Relaxed structures: HfTiO4

Films of HfTiO4 with (110) faces were cut to different thicknesses. Each has the bulk's composition, and bare surfaces. The in-plane lattice was held at the bulk's, and all atoms relaxed.

HfTiO4 (I41/amd), relaxed in PBE (VASP):
{"group": "I4_1/amd", "origin": 2, "cell": {"a": 6.797, "c": 6.405}, "sites": [["Hf", "4b", 0, 0.25, 0.375], ["O", "16h", 0, 0.0551, 0.6824], ["Ti", "4a", 0, 0.25, 0.875]]}

The (110) surface of HfTiO4 (I41/amd), 4.8 Å film, relaxed in PBE (VASP):
12
Lattice="5.7756 0 0 -2.2238 5.3303 0 0 0 17.2766" pbc="T T F"
O 4.286 1.038 6.428
O -0.734 4.292 6.428
Ti -1.112 2.665 7.203
Hf 2.888 0 7.58
O 3.174 2.239 8.289
O 0.378 3.091 8.289
O 1.49 0.426 8.988
O 2.062 4.904 8.988
Hf 1.776 2.665 9.697
Ti 0 0 10.074
O 0.377 1.627 10.848
O 3.174 3.703 10.848

The (110) surface of HfTiO4 (I41/amd), 7.2 Å film, relaxed in PBE (VASP):
18
Lattice="5.7756 0 0 -2.2238 5.3303 0 0 0 19.6798" pbc="T T F"
O 4.25 1.026 6.45
O -0.698 4.304 6.45
Ti -1.112 2.665 7.242
Hf 2.888 0 7.549
O 3.216 2.348 8.352
O 0.336 2.983 8.352
O 1.467 0.532 8.906
O 2.085 4.798 8.906
Ti 0 0 9.84
Hf 1.776 2.665 9.84
O -0.074 1.559 10.774
O 3.626 3.772 10.774
O 2.623 1.458 11.328
O 0.929 3.872 11.328
Hf -1.112 2.665 12.131
Ti 2.888 0 12.438
O 4.241 1.013 13.23
O -0.69 4.317 13.23

The (110) surface of HfTiO4 (I41/amd), 9.6 Å film, relaxed in PBE (VASP):
24
Lattice="5.7756 0 0 -2.2238 5.3303 0 0 0 22.083" pbc="T T F"
O 4.248 1.013 6.455
O -0.696 4.318 6.455
Ti -1.112 2.665 7.223
Hf 2.888 0 7.56
O 3.221 2.39 8.332
O 0.331 2.941 8.332
O 1.504 0.564 8.938
O 2.048 4.767 8.938
Ti 0 0 9.846
Hf 1.776 2.665 9.799
O -0.113 1.504 10.822
O 3.665 3.827 10.822
O 2.775 1.504 11.261
O 0.777 3.827 11.261
Ti 2.888 0 12.237
Hf -1.112 2.665 12.284
O 4.392 0.564 13.145
O -0.84 4.767 13.145
O 0.333 2.39 13.751
O 3.219 2.941 13.751
Hf 0 0 14.523
Ti 1.776 2.665 14.86
O 1.36 1.013 15.628
O 2.191 4.318 15.628
